Relaxed structures: BaSrZr2O6

In BaSrZr2O6, every Sr atom was replaced by Ca, Sn or Pb. Each began in the structure of BaSrZr2O6, and the atoms and the lattice relaxed within its symmetry.

BaCaZr2O6 (Cmcm), relaxed in PBE (VASP):
{"group": "Cmcm", "cell": {"a": 8.275, "b": 8.267, "c": 8.325}, "sites": [["Ba", "4c", 0, 0.489, 0.75], ["Ca", "4c", 0, 0.0155, 0.25], ["O", "8e", 0.2122, 0.5, 0], ["O", "8f", 0, 0.2054, 0.5504], ["O", "8g", 0.1986, 0.2326, 0.25], ["Zr", "8d", 0.25, 0.25, 0]]}

BaSnZr2O6 (Cmcm), relaxed in PBE (VASP):
{"group": "Cmcm", "cell": {"a": 8.464, "b": 8.369, "c": 8.461}, "sites": [["Ba", "4c", 0, 0.4947, 0.75], ["O", "8e", 0.2207, 0.5, 0], ["O", "8f", 0, 0.2304, 0.0346], ["O", "8g", 0.2441, 0.2644, 0.75], ["Sn", "4c", 0, 0.064, 0.25], ["Zr", "8d", 0.25, 0.25, 0]]}

BaPbZr2O6 (Cmcm), unstable to distortion according to a learned potential, relaxed in PBE (VASP):
{"group": "Cmcm", "cell": {"a": 8.39, "b": 8.371, "c": 8.43}, "sites": [["Ba", "4c", 0, 0.4924, 0.25], ["O", "8e", 0.2229, 0.5, 0], ["O", "8f", 0, 0.2258, 0.0306], ["O", "8g", 0.2142, 0.2409, 0.75], ["Pb", "4c", 0, 0.0221, 0.75], ["Zr", "8d", 0.25, 0.25, 0]]}
